Magnetic moments of TmGd2Pd4Ge4 (Immm)

The starting structure is that of Tm3Pd4Ge4 (Immm), with the Tm on one of its sites replaced by Gd.

Method
VASP relaxed the atoms and the lattice in PBE+U, with PBE PAW potentials (Ge_d, Pd, Gd, Tm_3), a 520 eV cutoff, Gaussian smearing of 0.1 eV, U = 6 eV on Gd f and 6×6×6 k-points along the computed cell's own vectors. The spins are collinear and spin–orbit coupling is left out, so no moment has an orbital part. An atom's moment is the part within a sphere round it, so the atoms' moments needn't add up to the cell's. In a test, a search of spin orders like the one below ended with antiparallel spins for three in four known antiferromagnets, and with parallel ones for seven in eight ferromagnets.

Computing times, on virtual CPUs of a shared Intel Xeon server
Method | k-points | Work | Runs | Total CPU time
PBE+U (VASP) | 6×6×6 | 1 cell of 11 atoms, relaxed | 7 | 55 h
A total includes any relaxation, mostly from another method's geometry, and further runs for band edges, spin states, other properties or references, whose cells and meshes can differ.

The 4f electrons of Tm are frozen in the core, as in Tm³⁺, so no computed moment includes theirs. By Hund's rules the free ion has 7 μB, from spin and orbit together, and a crystal's field can lower that. The PBE+U formation energy is against the pure elements, each relaxed by the same method, and has no fitted corrections. In a test on known compounds, such values lay typically 0.05 eV per atom from measured enthalpies, and over 0.18 in one case of ten. It doesn't show whether the crystal is stable against other compounds.

Structure
The crystal is orthorhombic, Immm (No. 71), with a = 4.230 Å, b = 7.081 Å, c = 14.079 Å. These and the sites are of the conventional cell, and the computed one has 11 atoms.

Element | Site | Position | Spin moment in PBE+U, without the 4f electrons of Tm (μB)
Ge | 4h | 0, 0.1924, 1/2 | −0.02
Ge | 4i | 0, 0, 0.2158 | 0.00
Pd | 8l | 0, 0.2998, 0.3247 | 0.00
Gd | 4j | 0, 1/2, 0.1260 | 6.91
Tm | 2a | 0, 0, 0 | −0.01

Results
Net spin moment of the 11-atom cell, without the 4f electrons of Tm: PBE+U gives 14.38 μB
Formation energy: PBE+U gives −0.851 eV/atom
Volume: PBE+U gives 19.17 Å³ per atom

In PBE+U the state given has parallel spins, and no gap or one of under 0.1 eV. Its spins started with sizes of 7 μB on Gd. The crystal was first relaxed from a start with parallel spins, and two other patterns of signs were then tried at that geometry. The first state is the one given. The nearest other had antiparallel spins that cancel, and lay within 1 meV per atom of Gd of it, above or below. So small a difference leaves the true order open. The relaxation kept the symmetry of the atoms and their starting spins. Any distortions of under 0.02 Å were then averaged out.